Relaxed structures: ZnS

One point defect at a time was put into ZnS: S vacancy; Zn vacancy; H interstitial. The perfect cell has 32 atoms. Its lattice was held, and the atoms relaxed.

A neutral S vacancy in ZnS (P42/mnm), 32-atom cell, relaxed in PBEsol (GPAW):
31
Lattice="-6.5139 6.5139 0 -6.5139 -6.5139 0 6.5139 0 7.6175" pbc="T T T"
Zn -4.355 -2.117 0.026
S -10.822 2.035 0.043
S -8.506 4.492 0.031
S -4.612 2.016 0.066
Zn -8.341 2.113 0.392
Zn -5.358 -5.325 1.9
Zn -7.521 -1.753 1.9
S -5.362 -1.109 1.9
Zn -1.116 -1.026 1.9
Zn -6.055 1.348 1.9
S -1.219 1.322 1.9
S -5.286 5.34 1.9
Zn -1.827 -4.401 3.407
S -4.612 2.016 3.733
S -4.308 -4.479 3.756
Zn -4.355 -2.117 3.773
S -1.992 -2.021 3.768
Zn -4.464 4.353 3.803
Zn -2.227 2.061 3.879
S -2.085 4.439 3.851
S -1.216 -5.268 5.599
S -5.264 -1.198 5.69
S 1.25 -1.198 5.726
Zn -1.098 -1.11 5.704
Zn 1.163 1.182 5.657
Zn -1.098 5.404 5.712
Zn -5.35 1.182 5.76
S -1.216 1.246 5.818
Zn 4.287 2.061 7.538
S -2.085 -2.075 7.565
Zn 2.05 4.353 7.614

A neutral Zn vacancy in ZnS (P42/mnm), 32-atom cell, spin-polarized, relaxed in PBEsol (GPAW):
{"group": "Imm2", "cell": {"a": 9.212, "b": 15.235, "c": 9.212}, "sites": [["S", "4c", 0.1866, 0.5, 0.0004], ["S", "4c", 0.1869, 0, 0.0061], ["S", "4d", 0, 0.1193, 0.3097], ["S", "4d", 0, 0.123, 0.6883], ["S", "4d", 0, 0.3741, 0.3126], ["S", "4d", 0, 0.3744, 0.6857], ["S", "8e", 0.1866, 0.2502, 0.0008], ["Zn", "2a", 0, 0, 0.8389], ["Zn", "2b", 0, 0.5, 0.1743], ["Zn", "2b", 0, 0.5, 0.8248], ["Zn", "4d", 0, 0.2453, 0.179], ["Zn", "4d", 0, 0.249, 0.8251], ["Zn", "8e", 0.1705, 0.125, 0.4938], ["Zn", "8e", 0.1767, 0.3768, 0.4987]]}

A neutral H interstitial in ZnS (P42/mnm), 32-atom cell, spin-polarized, relaxed in PBEsol (GPAW):
33
Lattice="-6.5139 6.5139 0 -6.5139 -6.5139 0 6.5139 0 7.6175" pbc="T T T"
S -4.492 -4.371 0.006
Zn -8.647 2.004 0
Zn -2.243 2.063 0.004
Zn -5.446 -5.248 1.904
H -6.163 -1.612 1.905
Zn -7.828 -1.287 1.905
Zn -1.076 -1.159 1.904
S -4.585 -0.949 1.904
S -7.774 1.053 1.904
Zn -5.458 1.22 1.904
S -1.289 1.186 1.904
S -5.229 5.429 1.904
Zn -2.133 -4.51 3.809
S -4.491 -4.371 3.803
S -1.799 -2.179 3.832
Zn -2.243 2.064 3.805
S -4.594 2.151 3.812
Zn -4.422 4.488 3.835
Zn -4.128 -2.044 3.864
S -2.085 4.404 3.873
S -5.205 -1.106 5.65
Zn -1.03 -1.196 5.749
S -1.279 1.138 5.675
Zn -5.44 1.238 5.734
Zn 1.074 1.238 5.692
Zn -1.03 5.318 5.677
S -1.279 -5.376 5.751
S 1.308 -1.106 5.776
S -2.085 -2.11 7.553
Zn -4.422 -2.026 7.591
Zn 2.386 -2.044 7.561
S 1.92 2.151 7.614
S -1.799 4.335 7.594
